Relaxed structures: CaBi2

Films of CaBi2 with (001) faces were cut to different thicknesses. Each has the bulk's composition, and bare surfaces. The in-plane lattice was held at the bulk's, and all atoms relaxed.

CaBi2 (Cmcm), relaxed in AM05 (SIESTA):
{"group": "Cmcm", "cell": {"a": 4.74, "b": 16.87, "c": 4.584}, "sites": [["Bi", "4c", 0, 0.2559, 0.25], ["Bi", "4c", 0, 0.433, 0.75], ["Ca", "4c", 0, 0.0977, 0.75]]}

The (001) surface of CaBi2 (Cmcm), 4.5 Å film, relaxed in AM05 (SIESTA):
6
Lattice="8.7636 0.0033 0 -1.2848 4.5648 0 0 0 15.2634" pbc="T T F"
Bi 7.481 2.106 6.293
Bi 3.558 3.465 6.618
Ca 1.572 0.442 6.68
Bi 3.92 1.103 8.646
Ca 5.907 4.126 8.584
Bi -0.003 2.462 8.97

The (001) surface of CaBi2 (Cmcm), 6.8 Å film, relaxed in r2SCAN (VASP):
9
Lattice="8.989 0.048 0 -1.2946 4.5997 0 0 0 17.5268" pbc="T T F"
Ca 1.522 0.428 6.384
Bi 7.527 2.118 6.414
Bi 3.294 3.409 6.587
Bi 4.286 1.206 8.763
Bi 0.394 2.593 8.763
Ca 6.019 4.176 8.763
Bi 3.294 3.409 10.939
Ca 1.522 0.428 11.143
Bi 7.527 2.118 11.113

The (001) surface of CaBi2 (Cmcm), 6.8 Å film, relaxed in AM05 (SIESTA):
9
Lattice="8.7636 0.0033 0 -1.2848 4.5648 0 0 0 17.5268" pbc="T T F"
Ca 1.484 0.418 6.389
Bi 7.217 2.031 6.399
Bi 3.275 3.385 6.49
Bi 4.154 1.169 8.763
Bi 0.425 2.583 8.763
Ca 5.868 4.115 8.763
Bi 3.275 3.385 11.036
Ca 1.484 0.418 11.137
Bi 7.217 2.031 11.128

The (001) surface of CaBi2 (Cmcm), 9.1 Å film, relaxed in r2SCAN (VASP):
12
Lattice="8.989 0.048 0 -1.2946 4.5997 0 0 0 19.7902" pbc="T T F"
Bi 7.852 2.21 6.425
Ca 1.653 0.465 6.477
Bi 3.589 3.492 6.58
Ca 6.114 4.203 8.484
Bi 4.114 1.158 8.562
Bi 0.499 2.622 8.913
Bi 7.195 2.025 10.877
Bi 3.58 3.49 11.228
Ca 1.581 0.445 11.306
Bi 4.106 1.156 13.211
Ca 6.041 4.182 13.313
Bi -0.157 2.438 13.365

The (001) surface of CaBi2 (Cmcm), 9.1 Å film, relaxed in AM05 (SIESTA):
12
Lattice="8.7636 0.0033 0 -1.2848 4.5648 0 0 0 19.7902" pbc="T T F"
Bi 7.533 2.12 6.409
Ca 1.588 0.447 6.472
Bi 3.52 3.454 6.581
Bi 4.017 1.131 8.611
Ca 5.96 4.141 8.551
Bi 0.509 2.607 8.868
Bi 6.969 1.962 10.922
Ca 1.518 0.427 11.239
Bi 3.461 3.437 11.179
Bi 3.958 1.114 13.21
Ca 5.891 4.121 13.318
Bi -0.054 2.448 13.381

The (001) surface of CaBi2 (Cmcm), 11.3 Å film, relaxed in AM05 (SIESTA):
15
Lattice="8.7636 0.0033 0 -1.2848 4.5648 0 0 0 22.0536" pbc="T T F"
Ca 1.501 0.422 6.406
Bi 7.348 2.068 6.373
Bi 3.227 3.372 6.497
Bi 4.101 1.154 8.642
Ca 5.861 4.113 8.599
Bi 0.43 2.584 8.753
Ca 1.589 0.447 11.027
Bi 6.949 1.956 11.027
Bi 3.364 3.41 11.027
Bi 0.43 2.584 13.3
Bi 4.101 1.154 13.412
Ca 5.861 4.113 13.455
Ca 1.501 0.422 15.647
Bi 3.227 3.372 15.557
Bi 7.348 2.068 15.681
